Relaxed structures: Se

The crystal structure of Se at 4 GPa was changed from P3221 to C2/m, P3121, R-3m or Pmc21. The composition was held, and the atoms and the lattice relaxed at 4 GPa within each structure's symmetry.

Se (P3221), at 4 GPa, relaxed in PBEsol (VASP):
{"group": "P3_221", "cell": {"a": 3.812, "c": 5.156}, "sites": [["Se", "3a", 0, 0.2679, "1/3"]]}

Se (C2/m), at 4 GPa, relaxed in PBEsol (VASP):
{"group": "C2/m", "cell": {"a": 6.507, "b": 3.714, "c": 5.141, "beta": 90.61}, "sites": [["Se", "2a", 0, 0, 0], ["Se", "4i", 0.1859, 0.5, 0.6623]]}

Se (P3121), at 4 GPa, relaxed in PBEsol (VASP):
{"group": "P3_121", "cell": {"a": 3.813, "c": 5.155}, "sites": [["Se", "3a", 0, 0.2678, "2/3"]]}

Se (Pm-3m), at 4 GPa, relaxed in PBEsol (VASP):
{"group": "Pm-3m", "cell": {"a": 2.745}, "sites": [["Se", "1b", 0.5, 0.5, 0.5]]}

Se (Pmc21), at 4 GPa, relaxed in PBEsol (VASP) (doubtful):
{"group": "Pmc2_1", "cell": {"a": 2.737, "b": 3.813, "c": 7.933}, "sites": [["Se", "2b", 0.5, 0.0092, 0.5098], ["Se", "2b", 0.5, 0.4814, 0.2602]]}
